Relaxed structures: Al3InP4

A uniaxial stress strained Al3InP4 along [100]. Positive strain is tensile. Indices refer to the conventional cell of the ordered crystal (Amm2). On the cubic axes of the simpler crystal in which Al and In aren't told apart, [100] is of the type <110>. The atoms and the rest of the lattice relaxed, so that the only stress is the imposed one.

Al3InP4 (Amm2), +0.75% uniaxial strain along [100], relaxed in PBE (VASP):
{"group": "Amm2", "cell": {"a": 3.999, "b": 7.942, "c": 11.184}, "sites": [["Al", "2b", 0.5, 0, 0.4999], ["Al", "4d", 0, 0.2494, 0.2496], ["In", "2b", 0.5, 0, 0.0002], ["P", "2a", 0, 0, 0.3753], ["P", "2a", 0, 0, 0.8633], ["P", "4e", 0.5, 0.2389, 0.631]]}

Al3InP4 (Amm2), +1.5% uniaxial strain along [100], relaxed in PBE (VASP):
{"group": "Amm2", "cell": {"a": 4.029, "b": 7.94, "c": 11.142}, "sites": [["Al", "2b", 0.5, 0, 0.4998], ["Al", "4d", 0, 0.2493, 0.2493], ["In", "2b", 0.5, 0, 0.9997], ["P", "2a", 0, 0, 0.3756], ["P", "2a", 0, 0, 0.8635], ["P", "4e", 0.5, 0.239, 0.6314]]}

Al3InP4 (Amm2), +2.25% uniaxial strain along [100], relaxed in PBE (VASP):
{"group": "Amm2", "cell": {"a": 4.059, "b": 7.939, "c": 11.1}, "sites": [["Al", "2b", 0.5, 0, 0.4997], ["Al", "4d", 0, 0.2492, 0.2491], ["In", "2b", 0.5, 0, 0.9992], ["P", "2a", 0, 0, 0.3759], ["P", "2a", 0, 0, 0.8637], ["P", "4e", 0.5, 0.2391, 0.6317]]}

Al3InP4 (Amm2), +2.25% uniaxial strain along [100], other dimensions held, relaxed in PBE (VASP):
{"group": "Amm2", "cell": {"a": 4.059, "b": 7.944, "c": 11.225}, "sites": [["Al", "2b", 0.5, 0, 0.4999], ["Al", "4d", 0, 0.2493, 0.2491], ["In", "2b", 0.5, 0, 0.9992], ["P", "2a", 0, 0, 0.3759], ["P", "2a", 0, 0, 0.8638], ["P", "4e", 0.5, 0.2391, 0.6315]]}
